Relaxed structures: FeSi

A uniaxial stress strained FeSi along [111]. Positive strain is tensile. The atoms and the rest of the lattice relaxed, so that the only stress is the imposed one.

FeSi (P213), relaxed in vdW-DF2 (SIESTA):
{"group": "P2_13", "cell": {"a": 4.544}, "sites": [["Fe", "4a", 0.1342, 0.1342, 0.1342], ["Si", "4a", 0.1602, 0.3398, 0.6602]]}

FeSi (P213), -1.5% uniaxial strain along [111], relaxed in PBEsol (VASP):
{"group": "R3", "cell": {"a": 6.253, "c": 7.517}, "sites": [["Fe", "3a", 0, 0, 0.1384], ["Fe", "9b", 0.0166, 0.758, 0.621], ["Si", "3a", 0, 0, 0.8409], ["Si", "9b", 0.1053, 0.3936, 0.0525]]}

FeSi (P213), -3% uniaxial strain along [111], relaxed in PBEsol (VASP):
{"group": "R3", "cell": {"a": 6.275, "c": 7.402}, "sites": [["Fe", "3a", 0, 0, 0.1397], ["Fe", "9b", 0.017, 0.7579, 0.6211], ["Si", "3a", 0, 0, 0.8408], ["Si", "9b", 0.1046, 0.393, 0.0521]]}

FeSi (P213), -4.5% uniaxial strain along [111], relaxed in PBEsol (VASP):
{"group": "R3", "cell": {"a": 6.3, "c": 7.288}, "sites": [["Fe", "3a", 0, 0, 0.1411], ["Fe", "9b", 0.0174, 0.7578, 0.6212], ["Si", "3a", 0, 0, 0.8406], ["Si", "9b", 0.1038, 0.3923, 0.0516]]}

FeSi (P213), -4.5% uniaxial strain along [111], relaxed in r2SCAN (VASP):
{"group": "R3", "cell": {"a": 6.294, "c": 7.286}, "sites": [["Fe", "3a", 0, 0, 0.1408], ["Fe", "9b", 0.0168, 0.7582, 0.6213], ["Si", "3a", 0, 0, 0.8409], ["Si", "9b", 0.1038, 0.3923, 0.0515]]}

FeSi (P213), -4.5% uniaxial strain along [111], relaxed in vdW-DF2 (SIESTA):
{"group": "R3", "cell": {"a": 6.493, "c": 7.517}, "sites": [["Fe", "3a", 0, 0, 0.1385], ["Fe", "9b", 0.0134, 0.7561, 0.6221], ["Si", "3a", 0, 0, 0.8395], ["Si", "9b", 0.1045, 0.3914, 0.0519]]}

FeSi (P213), -4.5% uniaxial strain along [111], other dimensions held, relaxed in PBEsol (VASP):
{"group": "R3", "cell": {"a": 6.231, "c": 7.288}, "sites": [["Fe", "3a", 0, 0, 0.1412], ["Fe", "9b", 0.0184, 0.7585, 0.6208], ["Si", "3a", 0, 0, 0.8412], ["Si", "9b", 0.1039, 0.3928, 0.0517]]}
